Mg2Ge2PN3 (C2)

Mg2Ge2PN3 was modelled from MgGeP2 (I-42d) by replacing 75% of the P by N in an ordered pattern.

Structure relaxed by r2SCAN in the program VASP. Also run on that structure: the hybrid HSE06 (VASP).

Computing times, on virtual CPUs of a shared Intel Xeon server
Method | k-points | One run
r2SCAN (VASP) | 6×6×6 | 3.8 min on 2 CPUs
HSE06 (VASP) | 3×3×3 | 4.6 min on 6 CPUs
One run is the wall time to compute the 8-atom cell from scratch, at fixed geometry with those k-points, plus any analysis of its bands, orbitals and charges, which differs between methods. Semilocal runs correct the energies, forces and stresses of HSE06 (VASP) for a coarse k-mesh, and a single run's time leaves them out.

The formation energy's elemental references include orthorhombic P. The thermal expansion is from quasi-harmonic theory to first order, for the perfect crystal. Against 74 measured crystals, r2SCAN's mean coefficient was typically 10% off, and one time in ten 30% or more. PBEsol's was no worse, at 9% and 21%. The phonons were computed in supercells, with k-meshes of their own. The learned potential's expansion is only a rough guide: typically 10% off PBEsol's, and at times a third or more. The HSE06 k-mesh is coarse, which can put its gap about 0.05 eV off.

The crystal is monoclinic (C2). Its primitive cell in POSCAR format:
Mg2Ge2PN3
1.0
-2.4287 2.4867 4.3319
2.623 -2.4867 4.4369
2.4287 2.4867 -4.3319
Mg N P Ge
2 3 1 2
Direct
0.691 0.2652 0.4982
0.983 0.9848 0.9258
0.598 0.625 0.473
0.3874 0.8283 0.9666
0.8882 0.4217 0.0591
0.1486 0.125 0.5236
0.2671 0.7172 0.5037
0.5366 0.5328 0.05

Property | Method and value
Band gap (eV) | r2SCAN gives 1.80, HSE06 gives 2.36
Formation energy (eV/atom) | r2SCAN gives −0.527
Volume per atom (Å³) | r2SCAN gives 13.76
Mean linear thermal expansion coefficient at 300 K (10⁻⁶/K) | r2SCAN gives 4.67

In r2SCAN the gap is indirect; the valence edge is mainly N p and P p. The machine-learned potential PET-OMAD-S disagrees on the mean linear thermal expansion coefficient at 300 K, giving 6.04 × 10⁻⁶/K.

At 0 K, r2SCAN finds no imaginary vibration at the zone centre. Its r2SCAN energy of mixing from MgGeP2 and MgGeN2 in the I-42d structure is +140 meV/atom.